Computed properties of TaW3S5Se3 (Cm)

The starting structure is that of WS2 (P6_3/mmc), with 1/4 of the W replaced by Ta and 3/8 of the S replaced by Se in one ordered arrangement.

The geometry is from r2SCAN+D3(BJ) (VASP, 450 eV cutoff) under symmetry constraints. Values from rev-vdW-DF2 (VASP) follow a separate relaxation.

Computing times, on virtual CPUs of a shared Intel Xeon server
Method | k-points | One run
r2SCAN+D3(BJ) (VASP) | 10×6×10 | not given
r2SCAN+D3(BJ) (GPAW) | 10×6×10 | 60 min on 8 CPUs
rev-vdW-DF2 (VASP) | 10×6×10 | not given
One run is the wall time to compute the 12-atom cell from scratch, at fixed geometry with those k-points, plus any analysis of its bands, orbitals and charges, which differs between methods.

The formation energy's elemental references include the S8 molecule. The density of states is a broadened average over interpolated bands, and can be 20% or more from the value at the Fermi level itself.

data_TaW3S5Se3
_symmetry_space_group_name_H-M 'Cm'
_symmetry_Int_Tables_number 8
_cell_length_a 25.711
_cell_length_b 3.26
_cell_length_c 5.646
_cell_angle_alpha 90
_cell_angle_beta 102.41
_cell_angle_gamma 90
loop_
_atom_site_label
_atom_site_fract_x
_atom_site_fract_y
_atom_site_fract_z
S1 0.813 0 0.1392
S2 0.3101 0 0.6429
S3 0.5649 0 0.2379
S4 0.4349 0 0.765
S5 0.6873 0 0.3581
Se1 0.0596 0 0.7325
Se2 0.9402 0 0.2635
Se3 0.1925 0 0.8619
Ta1 0.8725 0 0.5422
W1 0.6261 0 0.9706
W2 0.3728 0 0.0281
W3 0.126 0 0.458

Formation energy (eV/atom): r2SCAN+D3(BJ) gives −0.912, rev-vdW-DF2 gives −0.869
Volume per atom (Å³): r2SCAN+D3(BJ) gives 19.26, rev-vdW-DF2 gives 19.26
Density of states within 0.4 eV of E_F (states/eV per atom): r2SCAN+D3(BJ) gives 0.24, rev-vdW-DF2 gives 0.29

It has no band gap in r2SCAN+D3(BJ), and the states at the Fermi level are mainly W d and Ta d.